Co4AgSn5 (P4/mmm)

Co4AgSn5 was derived from Co4AgAl5 (P4/mmm) by replacing Al by Sn.

How was it computed?
The DFT code relaxed the cell in PBEsol, with the DFT code's soft PAW datasets, plane waves to 420 eV, Gaussian smearing of 0.1 eV. A copy was also relaxed with the hybrid HSE06.

Computing times, on virtual CPUs of a shared AMD EPYC server
Method | k-points | One run
PBEsol | 12×12×2 | 1.8 min on 1 CPU
r2SCAN | 12×12×2 | 82 s on 2 CPUs
HSE06 | 11×11×2 | 86 s on 16 CPUs
PBEsol+DMFT (w2dynamics) | 12×12×2 | not given
One run is the wall time to compute the 10-atom cell from scratch, at fixed geometry with those k-points, plus any analysis of its bands, orbitals and charges, which differs between methods. DMFT's k-points and times are for primitive cells, which can have fewer atoms, and one run covers its bands and all the iterations of its loop.

A machine-learned potential finds that this structure, once disturbed, distorts and gains at least 24 meV per atom. HSE06 tends to make a metal's bands too wide and its moments too large, so a GGA is often nearer to measurement. The density of states is a broadened average over interpolated bands, and can be 20% or more from the value at the Fermi level itself. Bulk Co4AgSn5 was computed with parallel spins. At its relaxed geometry under PBEsol, one antiparallel start ends within 15 meV per magnetic atom, so the true order is left open.

Where are the atoms?
The crystal is tetragonal (P4/mmm). Its primitive cell in JSON:
{"lattice_angstrom": [[3.0819, 0.0, 0.0], [0.0, 3.0819, 0.0], [0.0, 0.0, 17.1963]], "species": ["Sn", "Sn", "Sn", "Sn", "Sn", "Co", "Co", "Co", "Co", "Ag"], "fractional": [[0.5, 0.5, 0.5], [0.5, 0.5, 0.1316], [0.5, 0.5, 0.8684], [0.5, 0.5, 0.3174], [0.5, 0.5, 0.6826], [0.0, 0.0, 0.2322], [0.0, 0.0, 0.7678], [0.0, 0.0, 0.4091], [0.0, 0.0, 0.5909], [0.0, 0.0, 0.0]]}

What is known of its stability?
At 0 K, PBEsol finds it unstable, with imaginary vibration at the zone centre (down to 31i cm⁻¹). In PBEsol it is unstable against its elements.

What does the calculation predict?
Method | Formation energy (eV/atom) | Spin moment per atom (μB) | Volume per atom (Å³) | Density of states at E_F (states/eV per atom)
PBEsol | 0.095 | 0.24 | 16.33 | 0.72
HSE06 | n/a | 0.76 | n/a | 0.42

It has no band gap in PBEsol, and the states at the Fermi level are mainly Co d. It has none in HSE06 either. The hybrid HSE03 in a DFT program has no result, as its relaxation didn't settle in 14 steps. Dynamical mean-field theory (PBEsol+DMFT in w2dynamics; U = 7.3 eV and J = 0.88 eV on Co d) describes the paramagnet at 600 K. Such results depend on U and J. The paramagnet is a Fermi liquid. It has a mass enhancement of 1.6 and no large unscreened d moment.